Relaxed structures: TiVSi4

Films of TiVSi4 with (110) faces were cut to different thicknesses. Each has the bulk's composition, and bare surfaces. Indices refer to the conventional cell of the ordered crystal (F222). The in-plane lattice was held at the bulk's, and all atoms relaxed.

The (110) surface of TiVSi4 (F222), 6.1 Å film, relaxed in PBE (VASP):
18
Lattice="4.6916 0 0 0 8.4613 0 0 0 18.3847" pbc="T T F"
Si 2.48 4.29 6.503
Si 4.603 6.255 6.513
Ti 1.093 8.395 7.211
V 3.463 2.208 7.445
Si 0.041 4.277 7.833
Si 2.329 6.324 7.846
Si 1.119 2.133 8.394
Si 3.458 8.422 8.386
Ti 2.346 4.191 9.192
V 0.001 6.394 9.192
Si 3.574 2.133 9.991
Si 1.235 8.422 9.999
Si 2.364 6.324 10.539
Si 4.651 4.277 10.552
V 1.23 2.208 10.939
Ti 3.6 8.395 11.173
Si 2.213 4.29 11.881
Si 0.089 6.255 11.872
